Cubic MoMnIrSi from first principles

The starting structure is a calculated one from the Alexandria database (agm001307001).

r2SCAN: meta-GGA DFT (VASP), gave the structure
PBEsol: plane-wave DFT (VASP), relaxed for itself
SevenNet-l3i5: machine-learned potential, relaxed for itself

Computing times, on virtual CPUs of a shared Intel Xeon server
Method | k-points | One run
r2SCAN (VASP) | 11×11×11 | not given
PBEsol (VASP) | 11×11×11 | not given
r2SCAN+rVV10 (VASP) | 11×11×11 | not given
TM (VASP) | 11×11×11 | not given
SevenNet-l3i5 | n/a | under 1 s on 1 CPU
PBEsol+DMFT (w2dynamics) | 10×10×10 | 11 min on 8 CPUs
One run is the wall time to compute the 4-atom cell from scratch, at fixed geometry with those k-points, plus any analysis of its bands, orbitals and charges, which differs between methods. DMFT's k-points and times are for primitive cells, which can have fewer atoms, and one run covers its bands and all the iterations of its loop.

r2SCAN tends to overstate a metal's moments. The formation energy's elemental references include antiferromagnetic fcc Mn. The density of states is a broadened average over interpolated bands, and can be 20% or more from the value at the Fermi level itself. Bulk MoMnIrSi was computed with parallel spins. At its relaxed geometry under PBEsol, one antiparallel start ends within 15 meV per magnetic atom, so the true order is left open. That test may not hold for r2SCAN, which finds much larger moments.

The crystal is cubic (F-43m). Its primitive cell in extended XYZ format, in Å:
4
Lattice="0 2.9966 2.9966 2.9966 0 2.9966 2.9966 2.9966 0" pbc="T T T"
Si 1.498 1.498 1.498
Mn 4.495 4.495 4.495
Mo 0 0 0
Ir 2.997 2.997 2.997

At 0 K, PBEsol finds no imaginary vibration at the zone centre, though SevenNet-l3i5 finds a vibration that is very soft or unstable.

Property | r2SCAN | PBEsol | SevenNet-l3i5
Formation energy (eV/atom) | n/a | −0.407 | −0.384
Spin moment per atom (μB) | n/a | 0.54 | n/a
Volume per atom (Å³) | n/a | 13.10 | 13.35
Bulk modulus (GPa) | n/a | 268 | 220
Density of states at E_F (states/eV per atom) | n/a | 0.32 | n/a
Shear modulus (GPa) | n/a | 114 | 60
Debye temperature from elasticity (K) | n/a | 440 | 323
Highest phonon at Γ (cm⁻¹) | n/a | 309 | 292

Dynamical mean-field theory (PBEsol+DMFT in w2dynamics; U = 6 eV and J = 0.76 eV on Mn d; U = 3.2 eV and J = 0.53 eV on Mo d) describes the paramagnet at 600 K. Such results depend on U and J. The paramagnet is a bad metal, in which d electrons of Mn scatter too strongly to form quasiparticles, so it has no mass enhancement. It has unscreened d moments of up to 2.7 μB.